Tetragonal B4SbAs2P from first principles

This crystal was modelled from AlAs (F-43m) by replacing 25% of the As by P in an ordered pattern, then replacing 33.3% of the As by Sb in an ordered pattern, then replacing Al by Ga, then replacing Ga by B.

Quantum ESPRESSO relaxed the cell in PBEsol, with GBRV 1.5 ultrasoft PBEsol pseudopotentials, cutoffs of 50 Ry for the orbitals and 400 Ry for the density, and Gaussian smearing of 0.02 eV. That geometry also served for the hybrid HSE06@PBE (GPAW). A copy was also relaxed with the machine-learned potential PET-OMat-S.

Computing times, on virtual CPUs of a shared server
Method | k-points | One run
PBEsol (Quantum ESPRESSO) | 5×5×5 | 2.1 min on 1 CPU
r2SCAN (VASP) | 5×5×5 | not given
HSE06@PBE (GPAW) | 3×3×3 | not given
PET-OMat-S | n/a | under 1 s on 1 CPU
One run is the wall time to compute the 8-atom cell from scratch, at fixed geometry with those k-points, plus any analysis of its bands, orbitals and charges, which differs between methods.

The HSE06@PBE k-mesh misses a band edge, which was reached by a step of 0.09 eV along the PBEsol bands. The formation energy's elemental references include orthorhombic P.

Band gap (eV): PBEsol gives 0.80, HSE06@PBE gives 1.52
Formation energy (eV/atom): PBEsol gives 0.044, PET-OMat-S gives 0.069
Volume per atom (Å³): PBEsol gives 14.06, PET-OMat-S gives 14.43
Bulk modulus (GPa): PET-OMat-S gives 122

In PBEsol the valence edge is mainly B p and As p.

At 0 K, PET-OMat-S finds no imaginary vibration in a supercell of 64 atoms. In PBEsol it is unstable against its elements.

{"space_group": "P-42m (No. 111)", "abc_angstrom": [4.833, 4.833, 4.817], "angles": [90, 90, 90], "sites": [["B", "4n", 0.2332, 0.2332, 0.2482], ["P", "1c", 0, 0, 0.5], ["Sb", "1b", 0.5, 0.5, 0.5], ["As", "2e", 0, 0.5, 0]]}

B has 2 As at 2.09, 1 P at 2.00 and 1 Sb at 2.19 Å.